Relaxed structures: HfZrTiN3

One point defect at a time was put into HfZrTiN3: N vacancy (next to 3 Hf and 3 Zr); N vacancy (next to 3 Hf and 3 Ti). The perfect cell has 24 atoms. Its lattice was held, and the atoms relaxed.

A neutral N vacancy (next to 3 Hf and 3 Zr) in HfZrTiN3 (P3m1), 24-atom cell, relaxed in PBEsol (VASP):
{"group": "P3m1", "cell": {"a": 6.272, "c": 7.639}, "sites": [["Hf", "1b", "1/3", "2/3", 0.9947], ["Hf", "3d", 0.3373, 0.1687, 0.9896], ["N", "1b", "1/3", "2/3", 0.5136], ["N", "1c", "2/3", "1/3", 0.828], ["N", "3d", 0.0002, 0.5001, 0.1596], ["N", "3d", 0.1674, 0.3349, 0.8244], ["N", "3d", 0.3343, 0.1672, 0.5164], ["Ti", "1a", 0, 0, 0.6651], ["Ti", "3d", 0.5001, 0.0002, 0.6661], ["Zr", "1c", "2/3", "1/3", 0.3387], ["Zr", "3d", 0.169, 0.3379, 0.344]]}

A neutral N vacancy (next to 3 Hf and 3 Ti) in HfZrTiN3 (P3m1), 24-atom cell, relaxed in PBEsol (VASP):
{"group": "P3m1", "cell": {"a": 6.272, "c": 7.639}, "sites": [["Hf", "1c", "2/3", "1/3", 0.9905], ["Hf", "3d", 0.1684, 0.3367, 0.9937], ["N", "1b", "1/3", "2/3", 0.1569], ["N", "1c", "2/3", "1/3", 0.5159], ["N", "3d", 0.1649, 0.3297, 0.5183], ["N", "3d", 0.3338, 0.1669, 0.1607], ["N", "3d", 0.5001, 0.0003, 0.8252], ["Ti", "1b", "1/3", "2/3", 0.6659], ["Ti", "3d", 0.3476, 0.1738, 0.6619], ["Zr", "1a", 0, 0, 0.3439], ["Zr", "3d", 0.0015, 0.5008, 0.3407]]}
